Relaxed structures: RuCuAl4

In RuCuAl4, one Ru atom in 4 was replaced by Co or Ag. All runs used one cell of 24 atoms, in which the atoms and the lattice relaxed.

Co substituting for Ru in RuCuAl4 (I422), 1 in 4, relaxed in PBEsol (VASP):
{"group": "I422", "cell": {"a": 8.378, "c": 10.095}, "sites": [["Al", "16k", 0.0754, 0.2464, 0.1219], ["Al", "16k", 0.0814, 0.249, 0.6264], ["Co", "2a", 0, 0, 0], ["Cu", "4c", 0, 0.5, 0], ["Cu", "4e", 0, 0, 0.2446], ["Ru", "2b", 0, 0, 0.5], ["Ru", "4d", 0, 0.5, 0.25]]}

Ag substituting for Ru in RuCuAl4 (I422), 1 in 4, relaxed in PBEsol (VASP):
{"group": "I422", "cell": {"a": 8.517, "c": 10.061}, "sites": [["Ag", "2a", 0, 0, 0], ["Al", "16k", 0.0856, 0.2495, 0.6244], ["Al", "16k", 0.086, 0.258, 0.1306], ["Cu", "4c", 0, 0.5, 0], ["Cu", "4e", 0, 0, 0.2478], ["Ru", "2b", 0, 0, 0.5], ["Ru", "4d", 0, 0.5, 0.25]]}
